Crystal record: MnCu2SiO5 (P4/nmm)

The starting structure is that of Li2TiSiO5 (P4/nmm), with Ti replaced by Mn, and Li replaced by Cu.

VASP relaxed the atoms and the lattice in PBE+U, with PBE PAW potentials (O, Si, Mn_pv, Cu), a 520 eV cutoff, Gaussian smearing of 0.05 eV, U = 3.9 eV on Mn d and 3×3×6 k-points along the computed cell's own vectors. r2SCAN was run once at that geometry, with no U, from the same starting spins. The spins are collinear and spin–orbit coupling is left out, so no moment has an orbital part. An atom's moment is the part within a sphere round it, so the atoms' moments needn't add up to the cell's. In a test, such moments on V to Ni lay typically 0.2 to 0.4 μB from measured ordered moments. In a test, a search of spin orders like the one below ended with antiparallel spins for three in four known antiferromagnets, and with parallel ones for seven in eight ferromagnets.

Computing times, on virtual CPUs of a shared Intel Xeon server
Method | k-points | Work | Runs | Total CPU time
PBE+U (VASP) | 3×3×6 | 1 cell of 18 atoms, relaxed | 10 | 67 min
r2SCAN (VASP) | 3×3×6 | 1 cell of 18 atoms, fixed geometry | 1 | 12 min
A total includes any relaxation, mostly from another method's geometry, and further runs for band edges, spin states, other properties or references, whose cells and meshes can differ.

A machine-learned potential finds that the relaxed structure, once disturbed, distorts and gains about 34 meV per atom or more. In a metal, r2SCAN tends to overstate moments. The PBE+U formation energy is against the pure elements, each relaxed by the same method but with no U on Mn. It includes the fitted corrections of Wang et al. (2021) that the Materials Project uses: −0.687 eV for each O and −1.668 eV for each Mn. In a test on known compounds, such values lay typically 0.05 eV per atom from measured enthalpies, and over 0.18 in one case of ten. It doesn't show whether the crystal is stable against other compounds.

The crystal is tetragonal (P4/nmm). Its 18-atom cell in POSCAR format:
MnCu2SiO5
1.0
6.8669 0 0
0 6.8669 0
0 0 4.1882
O Si Mn Cu
10 2 2 4
Direct
0.5 0 0.3525
0 0.5 0.6475
0.5 0.3038 0.7739
0.5 0.6962 0.7739
0.6962 0.5 0.2261
0 0.8038 0.2261
0 0.1962 0.2261
0.3038 0.5 0.2261
0.8038 0 0.7739
0.1962 0 0.7739
0.5 0.5 0
0 0 0
0.5 0 0.8844
0 0.5 0.1156
0.75 0.25 0.5
0.25 0.75 0.5
0.25 0.25 0.5
0.75 0.75 0.5

Spin moments in μB, in the same order of atoms:
PBE+U: −0.20 −0.20 −0.07 −0.07 −0.07 −0.07 −0.07 −0.07 −0.07 −0.07 0.01 0.01 4.32 4.32 −0.48 −0.48 −0.48 −0.48
r2SCAN: −0.04 −0.04 −0.06 −0.06 −0.06 −0.06 −0.06 −0.06 −0.06 −0.06 0.02 0.02 4.15 4.15 −0.52 −0.52 −0.52 −0.52

Net spin moment of the 18-atom cell: PBE+U gives 6.01 μB, r2SCAN gives 6.00 μB
Formation energy: PBE+U gives −1.828 eV/atom
Volume: PBE+U gives 10.97 Å³ per atom

In PBE+U the state given has antiparallel spins that don't cancel, and no gap or one of under 0.1 eV. Its spins started with sizes of 5 μB on Mn and 1 μB on Cu. The crystal was first relaxed from a start with parallel spins, and two other patterns of signs were then tried at that geometry. The lower lay 12 meV per atom of Cu or Mn below the first state, so it was relaxed in its turn and is the one given. The first had parallel spins, with a net moment of 12.00 μB for this cell. An order that wasn't tried may lie lower. The relaxation kept the symmetry of the atoms and their starting spins. Any distortions of under 0.02 Å were then averaged out.